Relaxed structures: CaPd2Sn

In CaPd2Sn, a fraction x of the Sn atoms was replaced by Pb. Every composition used one cell of 12 atoms with 3 of these sites, and the atoms and the lattice relaxed.

CaPd2Sn (C2/m), relaxed in PBEsol (our DFT code):
{"group": "C2/m", "cell": {"a": 7.913, "b": 4.566, "c": 5.249, "beta": 120.18}, "sites": [["Ca", "2a", 0, 0, 0], ["Pd", "4i", 0.2102, 0, 0.6306], ["Sn", "2d", 0, 0.5, 0.5]]}

CaPd2Sn (C2/m), relaxed in r2SCAN (our DFT code):
{"group": "C2/m", "cell": {"a": 7.969, "b": 4.598, "c": 5.345, "beta": 119.82}, "sites": [["Ca", "2a", 0, 0, 0], ["Pd", "4i", 0.2074, 0, 0.6223], ["Sn", "2d", 0, 0.5, 0.5]]}

CaPd2Sn (C2/m), relaxed in HSE06 (our DFT code):
{"group": "C2/m", "cell": {"a": 7.981, "b": 4.605, "c": 5.364, "beta": 119.79}, "sites": [["Ca", "2a", 0, 0, 0], ["Pd", "4i", 0.2073, 0, 0.6218], ["Sn", "2d", 0, 0.5, 0.5]]}

CaPd2Sn (C2/m), relaxed in HISS (our DFT code):
{"group": "C2/m", "cell": {"a": 7.972, "b": 4.601, "c": 5.368, "beta": 119.74}, "sites": [["Ca", "2a", 0, 0, 0], ["Pd", "4i", 0.2067, 0, 0.6201], ["Sn", "2d", 0, 0.5, 0.5]]}

CaPd2Sn (C2/m), relaxed in optB88-vdW (CP2K):
{"group": "C2/m", "cell": {"a": 8.142, "b": 4.704, "c": 5.174, "beta": 121.62}, "sites": [["Ca", "2a", 0, 0, 0], ["Pd", "4i", 0.2203, 0, 0.6606], ["Sn", "2d", 0, 0.5, 0.5]]}

Ca3Pd6Sn2Pb (C2/m), relaxed in r2SCAN (our DFT code):
{"group": "C2/m", "cell": {"a": 8.03, "b": 13.904, "c": 5.314, "beta": 120.28}, "sites": [["Ca", "2a", 0, 0, 0], ["Ca", "4g", 0, 0.3321, 0], ["Pb", "2d", 0, 0.5, 0.5], ["Pd", "4i", 0.2051, 0, 0.63], ["Pd", "8j", 0.2115, 0.331, 0.6272], ["Sn", "4h", 0, 0.1665, 0.5]]}

Ca3Pd6Sn2Pb (C2/m), relaxed in HSE06 (our DFT code):
{"group": "C2/m", "cell": {"a": 8.042, "b": 13.925, "c": 5.337, "beta": 120.19}, "sites": [["Ca", "2a", 0, 0, 0], ["Ca", "4g", 0, 0.3321, 0], ["Pb", "2d", 0, 0.5, 0.5], ["Pd", "4i", 0.2048, 0, 0.6286], ["Pd", "8j", 0.211, 0.3311, 0.6261], ["Sn", "4h", 0, 0.1665, 0.5]]}

Ca3Pd6Sn2Pb (C2/m), relaxed in HISS (our DFT code):
{"group": "C2/m", "cell": {"a": 8.032, "b": 13.911, "c": 5.343, "beta": 120.12}, "sites": [["Ca", "2a", 0, 0, 0], ["Ca", "4g", 0, 0.3321, 0], ["Pb", "2d", 0, 0.5, 0.5], ["Pd", "4i", 0.2043, 0, 0.6265], ["Pd", "8j", 0.2102, 0.3312, 0.624], ["Sn", "4h", 0, 0.1665, 0.5]]}

Ca3Pd6SnPb2 (Immm), relaxed in r2SCAN (our DFT code):
{"group": "Immm", "cell": {"a": 4.799, "b": 6.83, "c": 14.408}, "sites": [["Ca", "2b", 0, 0.5, 0.5], ["Ca", "4j", 0, 0.5, 0.1737], ["Pb", "4i", 0, 0, 0.1641], ["Pd", "4g", 0, 0.2732, 0], ["Pd", "8l", 0, 0.2362, 0.3419], ["Sn", "2c", 0, 0, 0.5]]}

Ca3Pd6SnPb2 (Immm), relaxed in optB88-vdW (CP2K):
{"group": "Immm", "cell": {"a": 4.876, "b": 6.923, "c": 14.621}, "sites": [["Ca", "2b", 0, 0.5, 0.5], ["Ca", "4j", 0, 0.5, 0.1729], ["Pb", "4i", 0, 0, 0.1642], ["Pd", "4g", 0, 0.271, 0], ["Pd", "8l", 0, 0.2382, 0.3404], ["Sn", "2c", 0, 0, 0.5]]}

CaPd2Pb (Immm), relaxed in PBEsol (our DFT code):
{"group": "Immm", "cell": {"a": 4.773, "b": 4.784, "c": 6.786}, "sites": [["Ca", "2a", 0, 0, 0], ["Pb", "2c", 0, 0, 0.5], ["Pd", "4j", 0, 0.5, 0.2486]]}
